Triclinic Cu2FeMo2O8 from first principles

The starting structure is that of Li2CuW2O8 (P-1), with Cu replaced by Fe, W replaced by Mo, and Li replaced by Cu.

VASP relaxed the atoms and the lattice in PBE+U, with PBE PAW potentials (O, Fe_pv, Cu, Mo_pv), a 520 eV cutoff, Gaussian smearing of 0.05 eV, U = 5.3 eV on Fe d, U = 4.38 eV on Mo d and 4×4×3 k-points along the computed cell's own vectors. r2SCAN was run once at that geometry, with no U, from the same starting spins. The spins are collinear and spin–orbit coupling is left out, so no moment has an orbital part. An atom's moment is the part within a sphere round it, so the atoms' moments needn't add up to the cell's. In a test, such moments on V to Ni lay typically 0.2 to 0.4 μB from measured ordered moments. In a test, a search of spin orders like the one below ended with antiparallel spins for three in four known antiferromagnets, and with parallel ones for seven in eight ferromagnets.

Computing times, on virtual CPUs of a shared server
Method | k-points | Work | Runs | Total CPU time
PBE+U (VASP) | 4×4×3 | 1 cell of 26 atoms, relaxed | 9 | 34 h
r2SCAN (VASP) | 4×4×3 | 1 cell of 26 atoms, fixed geometry | 1 | 13 h
A total includes any relaxation, mostly from another method's geometry, and further runs for band edges, spin states, other properties or references, whose cells and meshes can differ.

The PBE+U formation energy is against the pure elements, each relaxed by the same method but with no U on Fe or Mo. It includes the fitted corrections of Wang et al. (2021) that the Materials Project uses: −0.687 eV for each O, −2.256 eV for each Fe and −3.202 eV for each Mo. In a test on known compounds, such values lay typically 0.05 eV per atom from measured enthalpies, and over 0.18 in one case of ten. It doesn't show whether the crystal is stable against other compounds.

The crystal is triclinic (P-1). Its 26-atom cell in POSCAR format:
Cu2FeMo2O8
1.0
2.9171 -5.1906 -0.3326
1.8479 3.3004 -5.5223
5.4048 2.036 5.5203
O Fe Cu Mo
16 2 4 4
Direct
0.5259 0.2713 0.1932
0.3581 0.1346 0.7982
0.9741 0.2287 0.3068
0.7058 0.498 0.9484
0.8635 0.1102 0.9094
0.1419 0.3654 0.7018
0.6365 0.3898 0.5906
0.7942 0.002 0.5516
0.0259 0.7713 0.6932
0.8581 0.6346 0.2982
0.4741 0.7287 0.8068
0.2058 0.998 0.4484
0.3635 0.6102 0.4094
0.6419 0.8654 0.2018
0.1365 0.8898 0.0906
0.2942 0.502 0.0516
0 0.5 0.5
0.5 0 0
0.0314 0.6327 0.8942
0.4686 0.8673 0.6058
0.5314 0.1327 0.3942
0.9686 0.3673 0.1058
0.4757 0.4472 0.7874
0.0243 0.0528 0.7126
0.9757 0.9472 0.2874
0.5243 0.5528 0.2126

Spin moments in μB, in the same order of atoms:
PBE+U: −0.01 −0.01 0.01 0.00 −0.01 0.01 0.01 0.00 0.01 0.01 −0.01 0.00 0.01 −0.01 −0.01 0.00 3.74 −3.74 0.00 0.00 0.00 0.00 −0.01 0.01 0.01 −0.01
r2SCAN: −0.03 −0.02 0.03 0.00 −0.02 0.02 0.02 0.00 0.03 0.02 −0.03 0.00 0.02 −0.02 −0.02 0.00 3.63 −3.63 0.00 0.00 0.00 0.00 −0.03 0.03 0.03 −0.03

Net spin moment of the 26-atom cell: PBE+U gives 0.00 μB, r2SCAN gives 0.00 μB
Formation energy: PBE+U gives −1.602 eV/atom
Volume: PBE+U gives 11.48 Å³ per atom

In PBE+U the state given has antiparallel spins that cancel, and a gap at the computed k-points. Its spins started with sizes of 5 μB on Fe. The cell was doubled to hold this order. The crystal was first relaxed from a start with parallel spins, and two other patterns of signs were then tried at that geometry. The lower lay 130 meV per atom of Fe below the first state, so it was relaxed in its turn and is the one given. The first had parallel spins, with a net moment of 8.01 μB for this cell. An order that wasn't tried may lie lower. The relaxation kept the symmetry of the atoms and their starting spins. Any distortions of under 0.02 Å were then averaged out.